Relaxed structures: TiSi3C4

Hydrostatic pressure was applied to TiSi3C4. The atoms and the lattice relaxed at each pressure.

TiSi3C4 (R3m), relaxed in r2SCAN (VASP):
{"group": "R3m", "cell": {"a": 3.128, "c": 31.178}, "sites": [["C", "3a", 0, 0, 0.0047], ["C", "3a", 0, 0, 0.2451], ["C", "3a", 0, 0, 0.4983], ["C", "3a", 0, 0, 0.7513], ["Si", "3a", 0, 0, 0.1849], ["Si", "3a", 0, 0, 0.4375], ["Si", "3a", 0, 0, 0.6902], ["Ti", "3a", 0, 0, 0.938]]}

TiSi3C4 (R3m), at 4 GPa, relaxed in r2SCAN (VASP):
{"group": "R3m", "cell": {"a": 3.108, "c": 30.992}, "sites": [["C", "3a", 0, 0, 0.2487], ["C", "3a", 0, 0, 0.5017], ["C", "3a", 0, 0, 0.7549], ["C", "3a", 0, 0, 0.9953], ["Si", "3a", 0, 0, 0.3098], ["Si", "3a", 0, 0, 0.5625], ["Si", "3a", 0, 0, 0.8151], ["Ti", "3a", 0, 0, 0.0619]]}

TiSi3C4 (R3m), at 4 GPa, relaxed in PBEsol (VASP):
{"group": "R3m", "cell": {"a": 3.103, "c": 30.946}, "sites": [["C", "3a", 0, 0, 0.0045], ["C", "3a", 0, 0, 0.2454], ["C", "3a", 0, 0, 0.4984], ["C", "3a", 0, 0, 0.7512], ["Si", "3a", 0, 0, 0.185], ["Si", "3a", 0, 0, 0.4375], ["Si", "3a", 0, 0, 0.6899], ["Ti", "3a", 0, 0, 0.9382]]}

TiSi3C4 (R3m), at 8 GPa, relaxed in r2SCAN (VASP):
{"group": "R3m", "cell": {"a": 3.09, "c": 30.819}, "sites": [["C", "3a", 0, 0, 0.2487], ["C", "3a", 0, 0, 0.5017], ["C", "3a", 0, 0, 0.755], ["C", "3a", 0, 0, 0.9953], ["Si", "3a", 0, 0, 0.3099], ["Si", "3a", 0, 0, 0.5625], ["Si", "3a", 0, 0, 0.8152], ["Ti", "3a", 0, 0, 0.0618]]}

TiSi3C4 (R3m), at 8 GPa, relaxed in PBEsol (VASP):
{"group": "R3m", "cell": {"a": 3.085, "c": 30.769}, "sites": [["C", "3a", 0, 0, 0.2488], ["C", "3a", 0, 0, 0.5016], ["C", "3a", 0, 0, 0.7547], ["C", "3a", 0, 0, 0.9955], ["Si", "3a", 0, 0, 0.3101], ["Si", "3a", 0, 0, 0.5626], ["Si", "3a", 0, 0, 0.815], ["Ti", "3a", 0, 0, 0.0617]]}

TiSi3C4 (R3m), at 16 GPa, relaxed in r2SCAN (VASP):
{"group": "R3m", "cell": {"a": 3.057, "c": 30.504}, "sites": [["C", "3a", 0, 0, 0.2487], ["C", "3a", 0, 0, 0.5017], ["C", "3a", 0, 0, 0.755], ["C", "3a", 0, 0, 0.9952], ["Si", "3a", 0, 0, 0.3099], ["Si", "3a", 0, 0, 0.5625], ["Si", "3a", 0, 0, 0.8152], ["Ti", "3a", 0, 0, 0.0617]]}

TiSi3C4 (R3m), at 16 GPa, relaxed in PBEsol (VASP):
{"group": "R3m", "cell": {"a": 3.052, "c": 30.45}, "sites": [["C", "3a", 0, 0, 0.2489], ["C", "3a", 0, 0, 0.5017], ["C", "3a", 0, 0, 0.7547], ["C", "3a", 0, 0, 0.9954], ["Si", "3a", 0, 0, 0.3101], ["Si", "3a", 0, 0, 0.5626], ["Si", "3a", 0, 0, 0.8151], ["Ti", "3a", 0, 0, 0.0616]]}
